Relaxed structures: Hf2CN

Films of Hf2CN were cut with (001) or (101) faces. Each has the bulk's composition, and bare surfaces. Indices refer to the conventional cell of the ordered crystal (I41/amd). On the cubic axes of the simpler crystal in which C and N aren't told apart, (001) is of the type {100} and (101) is of the type {210}. The in-plane lattice was held at the bulk's, and all atoms relaxed.

Hf2CN (I41/amd), relaxed in r2SCAN:
{"group": "I4_1/amd", "origin": 2, "cell": {"a": 4.577, "c": 9.203}, "sites": [["C", "4b", 0, 0.25, 0.375], ["Hf", "8e", 0, 0.25, 0.1282], ["N", "4a", 0, 0.25, 0.875]]}

Hf2CN (I41/amd), relaxed in PBEsol:
{"group": "I4_1/amd", "origin": 2, "cell": {"a": 4.55, "c": 9.144}, "sites": [["C", "4b", 0, 0.25, 0.375], ["Hf", "8e", 0, 0.25, 0.1274], ["N", "4a", 0, 0.25, 0.875]]}

Hf2CN (I41/amd), relaxed in r2SCAN+D3(BJ)-ATM:
{"group": "I4_1/amd", "origin": 2, "cell": {"a": 4.568, "c": 9.185}, "sites": [["C", "4b", 0, 0.25, 0.375], ["Hf", "8e", 0, 0.25, 0.1281], ["N", "4a", 0, 0.25, 0.875]]}

The (001) surface of Hf2CN (I41/amd), 9.1 Å film, relaxed in r2SCAN:
16
Lattice="4.5767 0 0 0 4.5767 0 0 0 19.9017" pbc="T T F"
C 0 0 6.453
N 2.288 2.288 6.55
Hf 2.288 0 6.603
Hf 0 2.288 6.618
C 2.288 0 8.748
N 0 2.288 8.736
Hf 0 0 8.848
Hf 2.288 2.288 8.854
Hf 2.288 0 11.048
Hf 0 2.288 11.054
N 0 0 11.165
C 2.288 2.288 11.153
Hf 0 0 13.284
Hf 2.288 2.288 13.299
N 2.288 0 13.352
C 0 2.288 13.449

The (001) surface of Hf2CN (I41/amd), 9.1 Å film, relaxed in PBEsol:
16
Lattice="4.5497 0 0 0 4.5497 0 0 0 19.9017" pbc="T T F"
C 0 0 6.477
Hf 2.275 0 6.62
Hf 0 2.275 6.64
N 2.275 2.275 6.557
C 2.275 0 8.761
N 0 2.275 8.754
Hf 0 0 8.854
Hf 2.275 2.275 8.854
Hf 2.275 0 11.048
Hf 0 2.275 11.048
N 0 0 11.148
C 2.275 2.275 11.141
Hf 0 0 13.261
N 2.275 0 13.345
Hf 2.275 2.275 13.282
C 0 2.275 13.425

The (001) surface of Hf2CN (I41/amd), 9.1 Å film, relaxed in r2SCAN+D3(BJ)-ATM:
16
Lattice="4.5682 0 0 0 4.5682 0 0 0 19.9017" pbc="T T F"
C 0 0 6.455
Hf 2.284 0 6.606
Hf 0 2.284 6.621
N 2.284 2.284 6.552
N 0 2.284 8.739
Hf 0 0 8.85
C 2.284 0 8.75
Hf 2.284 2.284 8.856
Hf 2.284 0 11.046
Hf 0 2.284 11.052
N 0 0 11.163
C 2.284 2.284 11.152
Hf 0 0 13.281
N 2.284 0 13.349
Hf 2.284 2.284 13.296
C 0 2.284 13.447

The (101) surface of Hf2CN (I41/amd), 8.1 Å film, relaxed in r2SCAN:
16
Lattice="5.6256 0.0009 0 -1.8624 4.1807 0 0 0 20.1285" pbc="T T F"
Hf 1.976 0.88 6.625
N 1.05 2.973 6.576
C 3.694 1.646 7.498
Hf 2.738 3.725 7.638
Hf -0.064 2.477 8.43
C 0.96 0.428 8.465
Hf 2.789 1.242 9.598
N 1.904 3.353 9.569
Hf 0.06 0.027 10.531
N -0.917 2.097 10.56
C 1.889 0.842 11.663
Hf 1.051 2.973 11.699
Hf 3.875 1.726 12.491
C 2.918 3.805 12.631
Hf 0.874 0.389 13.503
N -0.063 2.477 13.552

The (101) surface of Hf2CN (I41/amd), 8.1 Å film, relaxed in PBEsol:
16
Lattice="5.5905 0.0001 0 -1.8514 4.156 0 0 0 20.1285" pbc="T T F"
Hf 1.957 0.872 6.64
N 1.041 2.954 6.586
C 3.677 1.638 7.506
Hf 2.724 3.704 7.649
C 0.956 0.426 8.48
Hf -0.053 2.467 8.454
Hf 2.777 1.237 9.597
N 1.89 3.332 9.57
Hf 0.054 0.024 10.532
N -0.91 2.085 10.559
C 1.876 0.836 11.649
Hf 1.033 2.95 11.675
Hf 3.846 1.713 12.48
C 2.893 3.779 12.622
Hf 0.874 0.39 13.488
N -0.061 2.463 13.542

The (101) surface of Hf2CN (I41/amd), 8.1 Å film, relaxed in r2SCAN+D3(BJ)-ATM:
16
Lattice="5.6146 0.0007 0 -1.8589 4.1729 0 0 0 20.1285" pbc="T T F"
Hf 1.971 0.878 6.627
N 1.047 2.967 6.577
C 3.688 1.643 7.5
Hf 2.734 3.718 7.64
Hf -0.062 2.473 8.434
C 0.959 0.427 8.468
Hf 2.784 1.24 9.598
N 1.899 3.347 9.569
Hf 0.059 0.026 10.531
N -0.914 2.093 10.559
C 1.885 0.84 11.66
Hf 1.047 2.967 11.694
Hf 3.866 1.722 12.489
C 2.911 3.797 12.629
Hf 0.873 0.389 13.501
N -0.062 2.473 13.551
